Crystal record: NiAg2CuIr3 (Cm)

NiAg2CuIr3 was built from NiAg2Cu4 (Cm; itself made from Cu by substitution) by replacing 75% of the Cu by Ir in an ordered pattern.

How was it computed?
Our DFT code relaxed the cell in r2SCAN, with our DFT code's soft PAW datasets, plane waves to 500 eV, Gaussian smearing of 0.1 eV. A copy was also relaxed with the hybrid HSE06 (our DFT code) and PBEsol (our DFT code).

Computing times, on virtual CPUs of a shared AMD EPYC server
Method | k-points | One run
r2SCAN (our DFT code) | 12×12×7 | 3.3 min on 2 CPUs
r2SCAN (VASP) | 12×12×7 | not given
PBEsol (our DFT code) | 12×12×7 | 3.9 min on 1 CPU
r2SCAN (our DFT code, second run) | 12×12×7 | 2 min on 2 CPUs
HSE06 (our DFT code) | 10×10×6 | 3.4 min on 12 CPUs
One run is the wall time to compute the 7-atom cell from scratch, at fixed geometry with those k-points, plus any analysis of its bands, orbitals and charges, which differs between methods.

The properties listed below are for a state with no moment on Ni. HSE06 tends to make a metal's bands too wide and its moments too large, so a GGA is often nearer to measurement. The density of states is a broadened average over interpolated bands, and can be 20% or more from the value at the Fermi level itself.

Where are the atoms?
data_NiAg2CuIr3
_symmetry_space_group_name_H-M 'Cm'
_symmetry_Int_Tables_number 8
_cell_length_a 8.636
_cell_length_b 3.811
_cell_length_c 6.083
_cell_angle_alpha 90
_cell_angle_beta 99.66
_cell_angle_gamma 90
loop_
_atom_site_label
_atom_site_fract_x
_atom_site_fract_y
_atom_site_fract_z
Ni1 0.1432 0 0.4324
Cu1 0.0078 0 0.999
Ir1 0.7008 0 0.1481
Ir2 0.8585 0 0.5698
Ir3 0.5749 0 0.7083
Ag1 0.4243 0 0.2828
Ag2 0.2905 0 0.8596

What does the calculation predict?
Formation energy (eV/atom): r2SCAN gives 0.368, HSE06 gives 0.430, PBEsol gives 0.356
Volume per atom (Å³): r2SCAN gives 14.10, HSE06 gives 14.07, PBEsol gives 13.85
Density of states within 0.4 eV of E_F (states/eV per atom): r2SCAN gives 0.98, HSE06 gives 0.61, PBEsol gives 1.07

It has no band gap in r2SCAN, and the states at the Fermi level are mainly Ir d. It has none in HSE06 either.

What is known of its stability?
At 0 K, the machine-learned potential MACE-MPA-0 finds no imaginary vibration in a supercell of 56 atoms. In r2SCAN it is unstable against its elements.